Relaxed structures: MgCd2Zn4S7

One point defect at a time was put into MgCd2Zn4S7: S vacancy (site 1 of 7); S vacancy (site 3 of 7); S vacancy (site 6 of 7). The perfect cell has 28 atoms. Its lattice was held, and the atoms relaxed.

MgCd2Zn4S7 (Cm), relaxed in HSE06:
{"group": "Cm", "cell": {"a": 28.275, "b": 3.938, "c": 5.592, "beta": 101.39}, "sites": [["Cd", "2a", 0.141, 0, 0.1383], ["Cd", "2a", 0.3587, 0.5, 0.8564], ["Mg", "2a", 0.2148, 0.5, 0.7169], ["S", "2a", 0.0663, 0, 0.8016], ["S", "2a", 0.1391, 0.5, 0.4188], ["S", "2a", 0.2184, 0, 0.9734], ["S", "2a", 0.2844, 0.5, 0.519], ["S", "2a", 0.3592, 0, 0.1395], ["S", "2a", 0.4333, 0.5, 0.6686], ["S", "2a", 0.4993, 0, 0.2369], ["Zn", "2a", 0.0666, 0.5, 0.5644], ["Zn", "2a", 0.2872, 0, 0.2889], ["Zn", "2a", 0.4318, 0, 0.4305], ["Zn", "2a", 0.4998, 0.5, 0.9968]]}

MgCd2Zn4S7 (Cm), relaxed in PBEsol:
{"group": "Cm", "cell": {"a": 27.996, "b": 3.891, "c": 5.534, "beta": 101.37}, "sites": [["Cd", "2a", 0.1409, 0, 0.1436], ["Cd", "2a", 0.3594, 0.5, 0.8637], ["Mg", "2a", 0.2853, 0, 0.284], ["S", "2a", 0.001, 0.5, 0.7642], ["S", "2a", 0.0663, 0, 0.332], ["S", "2a", 0.1404, 0.5, 0.8589], ["S", "2a", 0.215, 0, 0.4817], ["S", "2a", 0.2812, 0.5, 0.0219], ["S", "2a", 0.3619, 0, 0.5819], ["S", "2a", 0.4341, 0.5, 0.2], ["Zn", "2a", 0.0003, 0, 0.0026], ["Zn", "2a", 0.068, 0.5, 0.5691], ["Zn", "2a", 0.2122, 0.5, 0.7102], ["Zn", "2a", 0.4341, 0, 0.4363]]}

MgCd2Zn4S7 (Cm), relaxed in r2SCAN+D3(BJ):
{"group": "Cm", "cell": {"a": 28.036, "b": 3.895, "c": 5.543, "beta": 101.37}, "sites": [["Cd", "2a", 0.1408, 0, 0.1362], ["Cd", "2a", 0.3589, 0.5, 0.8557], ["Mg", "2a", 0.2147, 0.5, 0.7162], ["S", "2a", 0.0658, 0, 0.8], ["S", "2a", 0.1385, 0.5, 0.4205], ["S", "2a", 0.219, 0, 0.9752], ["S", "2a", 0.2844, 0.5, 0.5179], ["S", "2a", 0.3596, 0, 0.1426], ["S", "2a", 0.4338, 0.5, 0.6681], ["S", "2a", 0.4991, 0, 0.2358], ["Zn", "2a", 0.0661, 0.5, 0.5637], ["Zn", "2a", 0.2875, 0, 0.2895], ["Zn", "2a", 0.4322, 0, 0.4311], ["Zn", "2a", 0.4997, 0.5, 0.9975]]}

A neutral S vacancy (site 1 of 7) in MgCd2Zn4S7 (Cm), 28-atom cell, relaxed in HSE06:
27
Lattice="-1.1066 -3.9377 5.4818 1.1066 -3.9377 -5.4818 14.1374 1.9688 0.0057" pbc="T T T"
S 13.155 -1.945 -4.386
S 2.619 -3.921 -3.674
S 6.643 -3.93 -2.874
S 10.661 -3.935 -2.324
Zn 1.858 -1.962 -2.271
Zn 6.221 -1.967 -1.607
S 0.292 -5.909 -1.361
S 3.945 -1.971 -0.858
S 4.148 -5.906 -0.793
Cd 10.282 -1.95 -0.789
Zn -0.026 -7.669 0.136
S 7.966 -5.894 0.131
S 7.891 -1.981 0.118
Zn -0.032 -4.171 0.16
Cd 3.825 -0.022 0.738
Cd 3.873 -3.915 0.755
S 12.03 -1.989 1.088
Mg 7.733 0.001 1.522
Mg 7.875 -3.936 1.591
S 1.533 -3.951 1.805
Zn 11.748 0.003 2.319
S 5.609 -3.945 2.617
Zn 12.241 -3.931 2.713
Zn 1.342 -1.968 3.064
S 9.787 -3.942 3.195
Zn 5.254 -1.969 3.876
Cd 9.229 -1.987 4.69

A neutral S vacancy (site 1 of 7) in MgCd2Zn4S7 (Cm), 28-atom cell, relaxed in PBEsol:
27
Lattice="-1.0945 -3.8914 5.4243 1.0945 -3.8914 -5.4243 13.9979 1.9457 0.0088" pbc="T T T"
S 13.044 -1.905 -4.319
S 2.571 -3.861 -3.631
S 6.552 -3.88 -2.838
S 10.579 -3.887 -2.295
Zn 1.825 -1.928 -2.247
Zn 6.13 -1.941 -1.593
S 0.296 -5.847 -1.356
S 3.878 -1.947 -0.865
S 4.098 -5.836 -0.792
Cd 10.184 -1.928 -0.764
Zn -0.017 -7.632 0.083
S 7.887 -5.817 0.108
S 7.799 -1.961 0.093
Zn -0.031 -4.135 0.151
Cd 3.827 -3.868 0.749
Cd 3.766 -0.02 0.733
S 11.916 -1.977 1.098
Mg 7.655 0.004 1.51
Mg 7.817 -3.887 1.595
S 1.51 -3.912 1.795
Zn 11.651 0.009 2.295
S 5.542 -3.898 2.597
Zn 12.154 -3.874 2.709
Zn 1.324 -1.939 3.024
S 9.745 -3.896 3.18
Zn 5.188 -1.943 3.835
Cd 9.156 -1.96 4.662

A neutral S vacancy (site 1 of 7) in MgCd2Zn4S7 (Cm), 28-atom cell, relaxed in r2SCAN:
27
Lattice="-1.102 -3.9161 5.4612 1.102 -3.9161 -5.4612 14.0872 1.958 0.0073" pbc="T T T"
S 13.121 -1.931 -4.358
S 2.597 -3.895 -3.656
S 6.614 -3.906 -2.855
S 10.638 -3.912 -2.325
Zn 1.82 -1.95 -2.26
Zn 6.179 -1.956 -1.601
S 0.295 -5.878 -1.359
S 3.911 -1.961 -0.875
S 4.13 -5.873 -0.805
Cd 10.246 -1.938 -0.775
Zn -0.023 -7.625 0.13
S 7.93 -5.858 0.123
S 7.846 -1.973 0.11
Zn -0.03 -4.155 0.155
Cd 3.805 -0.023 0.736
Cd 3.859 -3.892 0.756
S 12 -1.982 1.093
Mg 7.704 0.002 1.518
Mg 7.857 -3.914 1.595
S 1.518 -3.934 1.8
Zn 11.718 0.002 2.311
S 5.591 -3.924 2.618
Zn 12.23 -3.909 2.721
Zn 1.334 -1.957 3.046
S 9.786 -3.922 3.182
Zn 5.228 -1.957 3.861
Cd 9.204 -1.976 4.682

A neutral S vacancy (site 1 of 7) in MgCd2Zn4S7 (Cm), 28-atom cell, relaxed in r2SCAN+D3(BJ):
27
Lattice="-1.0963 -3.8946 5.4334 1.0963 -3.8946 -5.4334 14.0182 1.9473 0.0082" pbc="T T T"
S 13.072 -1.909 -4.334
S 2.57 -3.863 -3.643
S 6.579 -3.882 -2.838
S 10.588 -3.889 -2.315
Zn 1.813 -1.931 -2.236
Zn 6.141 -1.944 -1.588
S 0.295 -5.851 -1.361
S 3.882 -1.949 -0.868
S 4.107 -5.84 -0.803
Cd 10.19 -1.932 -0.761
Zn -0.012 -7.648 0.071
S 7.891 -5.822 0.126
Zn -0.026 -4.122 0.133
S 7.801 -1.963 0.115
Cd 3.778 -0.017 0.74
Cd 3.84 -3.874 0.76
S 11.944 -1.977 1.091
Mg 7.665 0.004 1.515
Mg 7.825 -3.892 1.599
S 1.507 -3.916 1.79
Zn 11.666 0.009 2.292
S 5.568 -3.903 2.61
Zn 12.166 -3.879 2.723
Zn 1.325 -1.94 3.022
S 9.745 -3.9 3.174
Zn 5.202 -1.944 3.846
Cd 9.163 -1.958 4.671

A neutral S vacancy (site 3 of 7) in MgCd2Zn4S7 (Cm), 28-atom cell, relaxed in HSE06:
27
Lattice="-1.1066 -3.9377 5.4818 1.1066 -3.9377 -5.4818 14.1374 1.9688 0.0057" pbc="T T T"
Zn 1.145 -3.929 -5.396
S 13.155 -1.972 -4.349
Mg 8.802 -3.938 -3.883
S 2.716 -3.964 -3.64
Zn 12.877 -3.936 -3.031
S 6.576 -3.97 -2.861
Zn 2.227 -1.969 -2.585
Zn 2.462 -5.906 -2.266
S 10.647 -3.945 -2.261
Zn 6.587 -1.969 -1.737
Zn 6.249 -5.906 -1.513
S 0.292 -5.907 -1.25
S 0.292 -1.969 -1.265
Cd 10.281 -5.903 -0.697
Cd 10.328 -1.973 -0.713
S 4.1 -5.906 -0.592
Zn 0.046 -3.946 0.085
S 7.904 -5.907 0.192
S 7.918 -1.969 0.167
Cd 3.901 -3.426 0.458
Cd 3.9 -0.511 0.458
S 12.057 -1.966 1.137
Mg 7.69 -3.937 1.596
S 1.613 -3.911 1.844
Zn 11.739 -3.94 2.429
S 5.467 -3.906 2.621
S 9.531 -3.931 3.224

A neutral S vacancy (site 3 of 7) in MgCd2Zn4S7 (Cm), 28-atom cell, relaxed in PBEsol:
27
Lattice="-1.0945 -3.8914 5.4243 1.0945 -3.8914 -5.4243 13.9979 1.9457 0.0088" pbc="T T T"
Zn 1.153 -3.883 -5.349
S 13.053 -1.95 -4.299
Mg 8.691 -3.879 -3.814
S 2.723 -3.928 -3.622
Zn 12.765 -3.889 -2.997
S 6.45 -3.909 -2.819
Zn 2.242 -1.946 -2.571
Zn 2.443 -5.836 -2.259
S 10.563 -3.894 -2.23
Zn 6.352 -1.946 -1.634
Zn 6.171 -5.836 -1.513
S 0.325 -1.946 -1.258
S 0.306 -5.837 -1.245
Cd 10.19 -5.834 -0.675
Cd 10.201 -1.949 -0.683
S 4.05 -5.838 -0.585
Zn 0.057 -3.9 0.075
S 7.818 -5.837 0.163
S 7.805 -1.946 0.166
Cd 3.895 -3.385 0.428
Cd 3.896 -0.509 0.425
S 11.955 -1.941 1.127
Mg 7.598 -3.904 1.61
S 1.626 -3.855 1.803
Zn 11.656 -3.894 2.408
S 5.358 -3.873 2.607
S 9.471 -3.889 3.2

A neutral S vacancy (site 3 of 7) in MgCd2Zn4S7 (Cm), 28-atom cell, relaxed in r2SCAN:
27
Lattice="-1.102 -3.9161 5.4612 1.102 -3.9161 -5.4612 14.0872 1.958 0.0073" pbc="T T T"
Zn 1.15 -3.905 -5.368
S 13.125 -1.961 -4.318
Mg 8.761 -3.915 -3.864
S 2.712 -3.941 -3.62
Zn 12.843 -3.914 -3.01
S 6.529 -3.947 -2.853
Zn 2.225 -1.958 -2.564
Zn 2.45 -5.874 -2.261
S 10.62 -3.923 -2.261
Zn 6.54 -1.958 -1.733
Zn 6.213 -5.873 -1.515
S 0.296 -5.874 -1.239
S 0.3 -1.958 -1.248
Cd 10.251 -5.87 -0.681
Cd 10.293 -1.962 -0.697
S 4.078 -5.874 -0.593
Zn 0.054 -3.927 0.093
S 7.863 -5.874 0.178
S 7.872 -1.958 0.156
Cd 3.885 -3.391 0.423
Cd 3.884 -0.525 0.423
S 12.03 -1.955 1.146
Mg 7.656 -3.918 1.596
S 1.612 -3.891 1.843
Zn 11.714 -3.918 2.432
S 5.426 -3.885 2.61
S 9.512 -3.909 3.206

A neutral S vacancy (site 3 of 7) in MgCd2Zn4S7 (Cm), 28-atom cell, relaxed in r2SCAN+D3(BJ):
27
Lattice="-1.0963 -3.8946 5.4334 1.0963 -3.8946 -5.4334 14.0182 1.9473 0.0082" pbc="T T T"
Zn 1.156 -3.882 -5.34
S 13.071 -1.95 -4.296
Mg 8.705 -3.889 -3.837
S 2.723 -3.92 -3.606
Zn 12.78 -3.893 -2.994
S 6.474 -3.92 -2.844
Zn 2.267 -1.948 -2.521
Zn 2.443 -5.841 -2.259
S 10.564 -3.899 -2.251
Zn 6.421 -1.948 -1.693
Zn 6.181 -5.84 -1.517
S 0.301 -5.842 -1.237
S 0.321 -1.947 -1.241
Cd 10.203 -5.838 -0.672
Cd 10.222 -1.952 -0.684
S 4.057 -5.842 -0.587
Zn 0.06 -3.907 0.093
S 7.821 -5.841 0.173
S 7.807 -1.948 0.159
Cd 3.877 -3.377 0.398
Cd 3.877 -0.521 0.395
S 11.973 -1.945 1.138
Mg 7.611 -3.9 1.599
S 1.625 -3.87 1.828
Zn 11.671 -3.896 2.425
S 5.38 -3.868 2.592
S 9.471 -3.89 3.19

A neutral S vacancy (site 6 of 7) in MgCd2Zn4S7 (Cm), 28-atom cell, relaxed in HSE06:
27
Lattice="-1.1066 -3.9377 5.4818 1.1066 -3.9377 -5.4818 14.1374 1.9688 0.0057" pbc="T T T"
Zn 15.193 -1.971 -5.444
Cd 4.951 -3.941 -4.639
S 13.047 -1.929 -4.446
Mg 8.875 -3.938 -3.904
S 2.599 -3.932 -3.653
S 6.696 -3.938 -2.785
Zn 2.423 -5.907 -2.335
Zn 2.388 -1.968 -2.321
Zn 6.373 -5.915 -1.494
Zn 6.369 -1.96 -1.492
S 14.376 -3.937 -1.316
S 14.388 0 -1.278
Cd 10.298 -5.427 -1.081
Cd 10.296 -2.45 -1.082
S 4.132 -5.905 -0.722
S 4.13 -1.97 -0.725
Zn 14.082 -1.966 0.036
S 8.005 -5.901 0.203
S 8.005 -1.975 0.202
Cd 3.838 -3.934 0.844
S 11.937 -2.008 1.035
Mg 7.786 -3.938 1.626
S 1.485 -3.943 1.828
Zn 12.051 0 2.17
Zn 11.672 -3.937 2.441
S 5.565 -3.938 2.693
S 9.522 -3.937 3.347

A neutral S vacancy (site 6 of 7) in MgCd2Zn4S7 (Cm), 28-atom cell, relaxed in PBEsol:
27
Lattice="-1.0945 -3.8914 5.4243 1.0945 -3.8914 -5.4243 13.9979 1.9457 0.0088" pbc="T T T"
Zn 15.036 -1.952 -5.381
Cd 4.905 -3.894 -4.583
S 12.907 -1.902 -4.399
Mg 8.858 -3.892 -3.808
S 2.564 -3.885 -3.614
S 6.635 -3.891 -2.748
Zn 2.38 -5.837 -2.312
Zn 2.361 -1.945 -2.296
Zn 6.301 -5.845 -1.478
Zn 6.303 -1.938 -1.476
S 14.221 -3.891 -1.292
S 14.246 0 -1.261
Cd 10.212 -5.354 -1.077
Cd 10.21 -2.432 -1.079
S 4.082 -5.836 -0.725
S 4.088 -1.947 -0.725
Zn 13.931 -1.939 0.04
S 7.943 -5.839 0.174
S 7.946 -1.944 0.174
Cd 3.784 -3.888 0.837
S 11.805 -1.989 1.025
Mg 7.715 -3.891 1.606
S 1.451 -3.897 1.811
Zn 11.901 0 2.166
Zn 11.57 -3.891 2.417
S 5.496 -3.892 2.668
S 9.45 -3.892 3.33

A neutral S vacancy (site 6 of 7) in MgCd2Zn4S7 (Cm), 28-atom cell, relaxed in r2SCAN:
27
Lattice="-1.102 -3.9161 5.4612 1.102 -3.9161 -5.4612 14.0872 1.958 0.0073" pbc="T T T"
Zn 15.132 -1.962 -5.418
Cd 4.93 -3.919 -4.615
S 12.998 -1.918 -4.421
Mg 8.863 -3.916 -3.882
S 2.575 -3.911 -3.635
S 6.678 -3.916 -2.767
Zn 2.402 -5.875 -2.325
Zn 2.372 -1.957 -2.31
Zn 6.347 -5.882 -1.487
Zn 6.345 -1.95 -1.484
S 14.318 -3.916 -1.3
S 14.336 0 -1.266
Cd 10.278 -5.376 -1.095
Cd 10.276 -2.457 -1.096
S 4.113 -5.873 -0.734
S 4.115 -1.959 -0.737
Zn 14.024 -1.953 0.042
S 7.981 -5.869 0.19
S 7.982 -1.964 0.19
Cd 3.816 -3.913 0.846
S 11.891 -1.997 1.04
Mg 7.762 -3.916 1.621
S 1.462 -3.921 1.826
Zn 12.016 0 2.169
Zn 11.639 -3.916 2.437
S 5.545 -3.916 2.69
S 9.501 -3.917 3.34

A neutral S vacancy (site 6 of 7) in MgCd2Zn4S7 (Cm), 28-atom cell, relaxed in r2SCAN+D3(BJ):
27
Lattice="-1.0963 -3.8946 5.4334 1.0963 -3.8946 -5.4334 14.0182 1.9473 0.0082" pbc="T T T"
Zn 15.051 -1.953 -5.387
Cd 4.914 -3.898 -4.585
S 12.92 -1.908 -4.401
Mg 8.86 -3.895 -3.84
S 2.562 -3.889 -3.618
S 6.664 -3.895 -2.754
Zn 2.38 -5.842 -2.311
Zn 2.36 -1.947 -2.297
Zn 6.32 -5.849 -1.476
Zn 6.322 -1.94 -1.475
S 14.234 -3.894 -1.292
S 14.263 0 -1.26
Cd 10.235 -5.347 -1.103
Cd 10.233 -2.446 -1.105
S 4.092 -5.84 -0.733
S 4.099 -1.948 -0.735
Zn 13.945 -1.941 0.044
S 7.957 -5.84 0.188
S 7.96 -1.949 0.188
Cd 3.792 -3.891 0.845
S 11.816 -1.985 1.032
Mg 7.728 -3.894 1.609
S 1.448 -3.899 1.816
Zn 11.911 0 2.174
Zn 11.582 -3.894 2.422
S 5.522 -3.895 2.674
S 9.454 -3.896 3.328
